Relaxed structures: In3GaO6

In In3GaO6, every In atom was replaced by Al or Sc. Each began in the structure of In3GaO6, and the atoms and the lattice relaxed within its symmetry.

Sc3GaO6 (R3), held on the lattice of In3GaO6, relaxed in PBE (Quantum ESPRESSO):
{"group": "R3", "cell": {"a": 5.44, "c": 14.415}, "sites": [["Ga", "3a", 0, 0, 0.6435], ["O", "9b", 0.0043, 0.7055, 0.7496], ["O", "9b", 0.0159, 0.3138, 0.2513], ["Sc", "3a", 0, 0, 0.1428], ["Sc", "3a", 0, 0, 0.3559], ["Sc", "3a", 0, 0, 0.8549]]}
